Relaxed structures: TlGeF3

Sheets with different numbers of (001) layers were taken from layered TlGeF3, stacked as in the bulk. Indices refer to the conventional cell of the ordered crystal (P21/m). Each sheet stands free in vacuum, and its atoms and in-plane lattice relaxed.

TlGeF3 (P21/m), relaxed in rev-vdW-DF2 (Quantum ESPRESSO):
{"group": "P2_1/m", "cell": {"a": 4.791, "b": 5.91, "c": 7.221, "beta": 105.2}, "sites": [["F", "2e", 0.1921, 0.25, 0.163], ["F", "4f", 0.3167, 0.5248, 0.6707], ["Ge", "2e", 0.4272, 0.75, 0.8602], ["Tl", "2e", 0.1671, 0.75, 0.3117]]}

A sheet of TlGeF3 (P21/m), 1 layer, relaxed in rev-vdW-DF2 (Quantum ESPRESSO):
10
Lattice="5.869 0 0 0 4.7982 0 0 0 18.0093" pbc="T T F"
Ge 1.467 2.428 6.404
F 1.467 0.592 6.756
F 0.129 2.688 7.722
F 2.805 2.688 7.722
Tl 4.402 0.217 7.828
Tl 1.467 2.682 10.181
F 3.064 0.21 10.287
F 5.74 0.21 10.287
F 4.402 2.307 11.253
Ge 4.402 0.47 11.605

A sheet of TlGeF3 (P21/m), 2 layers, relaxed in rev-vdW-DF2 (Quantum ESPRESSO):
20
Lattice="5.8898 0 0 0 4.7819 0 0 0 24.9539" pbc="T T F"
Ge 1.472 2.411 6.404
F 1.472 0.569 6.733
Tl 4.417 0.193 7.725
F 0.13 2.655 7.72
F 2.815 2.655 7.72
F 3.093 0.216 10.19
F 5.742 0.216 10.19
Tl 1.472 2.653 10.217
F 4.417 2.263 11.333
Ge 4.417 0.401 11.52
Ge 1.472 0.595 13.434
F 1.472 3.514 13.621
Tl 4.417 3.124 14.736
F 0.148 0.779 14.764
F 2.797 0.779 14.764
Tl 1.472 0.802 17.229
F 3.075 3.122 17.234
F 5.76 3.122 17.234
F 4.417 0.427 18.221
Ge 4.417 3.366 18.55
